CaFeNiO6 (P312)

This crystal was built from BaRuPtO6 (P312) by replacing Pt by Ni, then replacing Ba by Ca, then replacing Ru by Fe.

Method
r2SCAN: meta-GGA DFT (our DFT code), gave the structure
HSE06: hybrid DFT (our DFT code), relaxed for itself

Computing times, on virtual CPUs of a shared Intel Xeon server
Method | k-points | One run
r2SCAN (our DFT code) | 7×7×6 | 93 s on 1 CPU
r2SCAN+rVV10 (our DFT code) | 7×7×6 | 70 s on 1 CPU
HSE06 (our DFT code) | 7×7×6 | 1.8 min on 6 CPUs
HSE12s (our DFT code) | 7×7×6 | 3.2 min on 6 CPUs
PBEsol+DMFT (w2dynamics) | 10×10×8 | not given
One run is the wall time to compute the 9-atom cell from scratch, at fixed geometry with those k-points, plus any analysis of its bands, orbitals and charges, which differs between methods. DMFT's k-points and times are for primitive cells, which can have fewer atoms, and one run covers its bands and all the iterations of its loop.

r2SCAN tends to overstate a metal's moments. HSE06 tends to make a metal's bands too wide and its moments too large, so a GGA is often nearer to measurement. The density of states is a broadened average over interpolated bands, and can be 20% or more from the value at the Fermi level itself. Bulk CaFeNiO6 was computed with parallel spins. At its relaxed geometry under PBEsol, the lower of two antiparallel starts ends about 15 meV per magnetic atom lower, so the moment, gap and stability given are not the ground state's. That test may not hold for r2SCAN, which finds much larger moments.

Structure
The crystal is trigonal (P312). Its primitive cell in JSON:
{"lattice_angstrom": [[4.8124, 0.0, 0.0], [-2.4062, 4.1676, 0.0], [0.0, 0.0, 5.0645]], "species": ["O", "O", "O", "O", "O", "O", "Fe", "Ca", "Ni"], "fractional": [[0.3735, 0.002, 0.2985], [0.998, 0.3715, 0.2985], [0.6285, 0.6265, 0.2985], [0.998, 0.6265, 0.7015], [0.6285, 0.002, 0.7015], [0.3735, 0.3715, 0.7015], [0.6667, 0.3333, 0.5], [0.0, 0.0, 0.0], [0.3333, 0.6667, 0.5]]}

Properties
Method | Formation energy (eV/atom) | Spin moment per atom (μB) | Volume per atom (Å³) | Density of states at E_F (states/eV per atom)
r2SCAN | −1.479 | 0.44 | 11.29 | 0.45
HSE06 | −1.156 | 0.44 | 11.28 | 0.19

It has no band gap in r2SCAN. It has none in HSE06 or HSE12s either. In GPAW, PBEsol gives a density of states at E_F of 0.78 states/eV per atom (while in our DFT code it gives 0.72 states/eV per atom). PBEsol in our DFT code disagrees on the density of states at E_F, giving 0.72 states/eV per atom. Dynamical mean-field theory (PBEsol+DMFT in w2dynamics; U = 7.2 eV and J = 0.82 eV on Fe d; U = 8.9 eV and J = 0.93 eV on Ni d; a static U of 8 eV on O p) describes the paramagnet at 600 K. Such results depend on U and J, and some true Mott insulators stay metals. The paramagnet is a metal whose carriers scatter strongly off the large moments of Fe, so no mass enhancement is given. It has unscreened d moments of up to 2.2 μB.

Stability
At 0 K, r2SCAN finds no imaginary vibration at the zone centre, though HSE06 finds it unstable in this magnetic order.